Relaxed structures: Sn4S4SeTe3

Biaxial strain was applied to Sn4S4SeTe3 in the (0001) plane. Positive strain is tensile. Indices refer to the conventional cell of the ordered crystal (P3m1). The atoms and the rest of the lattice relaxed, so that the only stress is the imposed one.

Sn4S4SeTe3 (P3m1), relaxed in r2SCAN+D3(BJ) (VASP):
{"group": "P3m1", "cell": {"a": 3.838, "c": 25.259}, "sites": [["S", "1a", 0, 0, 0.2567], ["S", "1a", 0, 0, 0.5134], ["S", "1a", 0, 0, 0.7386], ["S", "1b", "1/3", "2/3", 0.6244], ["Se", "1a", 0, 0, 0.9953], ["Sn", "1b", "1/3", "2/3", 0.3134], ["Sn", "1b", "1/3", "2/3", 0.7946], ["Sn", "1c", "2/3", "1/3", 0.0581], ["Sn", "1c", "2/3", "1/3", 0.5693], ["Te", "1b", "1/3", "2/3", 0.1316], ["Te", "1c", "2/3", "1/3", 0.3864], ["Te", "1c", "2/3", "1/3", 0.8682]]}

Sn4S4SeTe3 (P3m1), relaxed in rev-vdW-DF2 (VASP):
{"group": "P3m1", "cell": {"a": 3.845, "c": 25.052}, "sites": [["S", "1a", 0, 0, 0.2543], ["S", "1a", 0, 0, 0.5126], ["S", "1a", 0, 0, 0.7361], ["S", "1b", "1/3", "2/3", 0.6274], ["Se", "1a", 0, 0, 0.9919], ["Sn", "1b", "1/3", "2/3", 0.3127], ["Sn", "1b", "1/3", "2/3", 0.7935], ["Sn", "1c", "2/3", "1/3", 0.0568], ["Sn", "1c", "2/3", "1/3", 0.5706], ["Te", "1b", "1/3", "2/3", 0.1338], ["Te", "1c", "2/3", "1/3", 0.3893], ["Te", "1c", "2/3", "1/3", 0.871]]}

Sn4S4SeTe3 (P3m1), -1% biaxial strain in the (0001) plane, relaxed in r2SCAN+D3(BJ) (VASP):
{"group": "P3m1", "cell": {"a": 3.8, "c": 25.46}, "sites": [["S", "1a", 0, 0, 0.2565], ["S", "1a", 0, 0, 0.5134], ["S", "1a", 0, 0, 0.7387], ["S", "1b", "1/3", "2/3", 0.6246], ["Se", "1a", 0, 0, 0.9952], ["Sn", "1b", "1/3", "2/3", 0.313], ["Sn", "1b", "1/3", "2/3", 0.7946], ["Sn", "1c", "2/3", "1/3", 0.0579], ["Sn", "1c", "2/3", "1/3", 0.5694], ["Te", "1b", "1/3", "2/3", 0.1317], ["Te", "1c", "2/3", "1/3", 0.3865], ["Te", "1c", "2/3", "1/3", 0.8686]]}

Sn4S4SeTe3 (P3m1), -1% biaxial strain in the (0001) plane, relaxed in rev-vdW-DF2 (VASP):
{"group": "P3m1", "cell": {"a": 3.806, "c": 25.278}, "sites": [["S", "1a", 0, 0, 0.2543], ["S", "1a", 0, 0, 0.5125], ["S", "1a", 0, 0, 0.7363], ["S", "1b", "1/3", "2/3", 0.6273], ["Se", "1a", 0, 0, 0.992], ["Sn", "1b", "1/3", "2/3", 0.3125], ["Sn", "1b", "1/3", "2/3", 0.7936], ["Sn", "1c", "2/3", "1/3", 0.0567], ["Sn", "1c", "2/3", "1/3", 0.5704], ["Te", "1b", "1/3", "2/3", 0.1338], ["Te", "1c", "2/3", "1/3", 0.3893], ["Te", "1c", "2/3", "1/3", 0.8713]]}

Sn4S4SeTe3 (P3m1), +1% biaxial strain in the (0001) plane, relaxed in r2SCAN+D3(BJ) (VASP):
{"group": "P3m1", "cell": {"a": 3.877, "c": 25.023}, "sites": [["S", "1a", 0, 0, 0.2568], ["S", "1a", 0, 0, 0.5133], ["S", "1a", 0, 0, 0.7386], ["S", "1b", "1/3", "2/3", 0.6242], ["Se", "1a", 0, 0, 0.9953], ["Sn", "1b", "1/3", "2/3", 0.3137], ["Sn", "1b", "1/3", "2/3", 0.7947], ["Sn", "1c", "2/3", "1/3", 0.0583], ["Sn", "1c", "2/3", "1/3", 0.5692], ["Te", "1b", "1/3", "2/3", 0.1316], ["Te", "1c", "2/3", "1/3", 0.3862], ["Te", "1c", "2/3", "1/3", 0.868]]}

Sn4S4SeTe3 (P3m1), +1% biaxial strain in the (0001) plane, relaxed in rev-vdW-DF2 (VASP):
{"group": "P3m1", "cell": {"a": 3.883, "c": 24.808}, "sites": [["S", "1a", 0, 0, 0.2542], ["S", "1a", 0, 0, 0.5127], ["S", "1a", 0, 0, 0.7359], ["S", "1b", "1/3", "2/3", 0.6276], ["Se", "1a", 0, 0, 0.9916], ["Sn", "1b", "1/3", "2/3", 0.3129], ["Sn", "1b", "1/3", "2/3", 0.7935], ["Sn", "1c", "2/3", "1/3", 0.0568], ["Sn", "1c", "2/3", "1/3", 0.5707], ["Te", "1b", "1/3", "2/3", 0.1337], ["Te", "1c", "2/3", "1/3", 0.3895], ["Te", "1c", "2/3", "1/3", 0.8709]]}

Sn4S4SeTe3 (P3m1), +2% biaxial strain in the (0001) plane, relaxed in r2SCAN+D3(BJ) (VASP):
{"group": "P3m1", "cell": {"a": 3.915, "c": 24.809}, "sites": [["S", "1a", 0, 0, 0.2571], ["S", "1a", 0, 0, 0.5136], ["S", "1a", 0, 0, 0.7382], ["S", "1b", "1/3", "2/3", 0.6243], ["Se", "1a", 0, 0, 0.9952], ["Sn", "1b", "1/3", "2/3", 0.3141], ["Sn", "1b", "1/3", "2/3", 0.7945], ["Sn", "1c", "2/3", "1/3", 0.0584], ["Sn", "1c", "2/3", "1/3", 0.5695], ["Te", "1b", "1/3", "2/3", 0.1315], ["Te", "1c", "2/3", "1/3", 0.3863], ["Te", "1c", "2/3", "1/3", 0.8675]]}

Sn4S4SeTe3 (P3m1), +2% biaxial strain in the (0001) plane, relaxed in rev-vdW-DF2 (VASP):
{"group": "P3m1", "cell": {"a": 3.922, "c": 24.532}, "sites": [["S", "1a", 0, 0, 0.254], ["S", "1a", 0, 0, 0.5125], ["S", "1a", 0, 0, 0.7358], ["S", "1b", "1/3", "2/3", 0.6276], ["Se", "1a", 0, 0, 0.9914], ["Sn", "1b", "1/3", "2/3", 0.3131], ["Sn", "1b", "1/3", "2/3", 0.7937], ["Sn", "1c", "2/3", "1/3", 0.0571], ["Sn", "1c", "2/3", "1/3", 0.5707], ["Te", "1b", "1/3", "2/3", 0.1338], ["Te", "1c", "2/3", "1/3", 0.3894], ["Te", "1c", "2/3", "1/3", 0.871]]}

Sn4S4SeTe3 (P3m1), +2% biaxial strain in the (0001) plane, other dimensions held, relaxed in r2SCAN+D3(BJ) (VASP):
{"group": "P3m1", "cell": {"a": 3.915, "c": 25.232}, "sites": [["S", "1a", 0, 0, 0.2579], ["S", "1a", 0, 0, 0.5143], ["S", "1a", 0, 0, 0.7393], ["S", "1b", "1/3", "2/3", 0.6234], ["Se", "1a", 0, 0, 0.9962], ["Sn", "1b", "1/3", "2/3", 0.314], ["Sn", "1b", "1/3", "2/3", 0.7948], ["Sn", "1c", "2/3", "1/3", 0.0584], ["Sn", "1c", "2/3", "1/3", 0.5693], ["Te", "1b", "1/3", "2/3", 0.1304], ["Te", "1c", "2/3", "1/3", 0.3852], ["Te", "1c", "2/3", "1/3", 0.8667]]}

Sn4S4SeTe3 (P3m1), +2% biaxial strain in the (0001) plane, other dimensions held, relaxed in rev-vdW-DF2 (VASP):
{"group": "P3m1", "cell": {"a": 3.922, "c": 25.051}, "sites": [["S", "1a", 0, 0, 0.2551], ["S", "1a", 0, 0, 0.5139], ["S", "1a", 0, 0, 0.737], ["S", "1b", "1/3", "2/3", 0.6267], ["Se", "1a", 0, 0, 0.9927], ["Sn", "1b", "1/3", "2/3", 0.3129], ["Sn", "1b", "1/3", "2/3", 0.7938], ["Sn", "1c", "2/3", "1/3", 0.0569], ["Sn", "1c", "2/3", "1/3", 0.5708], ["Te", "1b", "1/3", "2/3", 0.1323], ["Te", "1c", "2/3", "1/3", 0.3881], ["Te", "1c", "2/3", "1/3", 0.8698]]}
